Relaxed structures: Fe3Pt4Ni2

In Fe3Pt4Ni2, a fraction x of the Pt atoms was replaced by Pd. Every composition used one cell of 9 atoms with 4 of these sites, and the atoms and the lattice relaxed.

Fe3Pt4Ni2 (C2/m), spin-polarized, relaxed in PBEsol (VASP):
{"group": "C2/m", "cell": {"a": 8.193, "b": 3.766, "c": 7.899, "beta": 106.84}, "sites": [["Fe", "2a", 0, 0, 0], ["Fe", "4i", 0.1664, 0.5, 0.5576], ["Ni", "4i", 0.1731, 0.5, 0.2306], ["Pt", "4i", 0.01, 0, 0.335], ["Pt", "4i", 0.1656, 0.5, 0.889]]}

Fe3PdPt3Ni2 (Cm), spin-polarized, relaxed in PBEsol (VASP):
{"group": "Cm", "cell": {"a": 8.178, "b": 3.768, "c": 7.873, "beta": 106.64}, "sites": [["Fe", "2a", 0.0003, 0, 0.0001], ["Fe", "2a", 0.1664, 0.5, 0.5576], ["Fe", "2a", 0.3324, 0, 0.4426], ["Ni", "2a", 0.1732, 0.5, 0.2314], ["Ni", "2a", 0.3272, 0, 0.7687], ["Pd", "2a", 0.4907, 0.5, 0.6658], ["Pt", "2a", 0.0094, 0, 0.336], ["Pt", "2a", 0.166, 0.5, 0.8873], ["Pt", "2a", 0.3344, 0, 0.1104]]}

Fe3Pd2Pt2Ni2 (Cm), spin-polarized, relaxed in PBEsol (VASP):
{"group": "Cm", "cell": {"a": 8.159, "b": 3.769, "c": 7.852, "beta": 106.54}, "sites": [["Fe", "2a", 0.0001, 0, 0.0005], ["Fe", "2a", 0.1674, 0.5, 0.5574], ["Fe", "2a", 0.3343, 0, 0.4427], ["Ni", "2a", 0.1735, 0.5, 0.2313], ["Ni", "2a", 0.3251, 0, 0.7682], ["Pd", "2a", 0.0097, 0, 0.3345], ["Pd", "2a", 0.1649, 0.5, 0.8893], ["Pt", "2a", 0.3351, 0, 0.111], ["Pt", "2a", 0.49, 0.5, 0.6651]]}

Fe3Pd3PtNi2 (Cm), spin-polarized, relaxed in PBEsol (VASP):
{"group": "Cm", "cell": {"a": 8.163, "b": 3.764, "c": 7.826, "beta": 106.53}, "sites": [["Fe", "2a", 0.1674, 0.5, 0.5572], ["Fe", "2a", 0.3315, 0, 0.4427], ["Fe", "2a", 0.4998, 0.5, 0.9989], ["Ni", "2a", 0.1744, 0.5, 0.2328], ["Ni", "2a", 0.3268, 0, 0.768], ["Pd", "2a", 0.0088, 0, 0.3341], ["Pd", "2a", 0.3349, 0, 0.1123], ["Pd", "2a", 0.4912, 0.5, 0.6642], ["Pt", "2a", 0.1652, 0.5, 0.8899]]}

Fe3Pd4Ni2 (C2/m), spin-polarized, relaxed in PBEsol (VASP):
{"group": "C2/m", "cell": {"a": 8.182, "b": 3.75, "c": 7.824, "beta": 106.95}, "sites": [["Fe", "2a", 0, 0, 0], ["Fe", "4i", 0.1679, 0.5, 0.5572], ["Ni", "4i", 0.1741, 0.5, 0.2326], ["Pd", "4i", 0.0086, 0, 0.3346], ["Pd", "4i", 0.1648, 0.5, 0.8896]]}
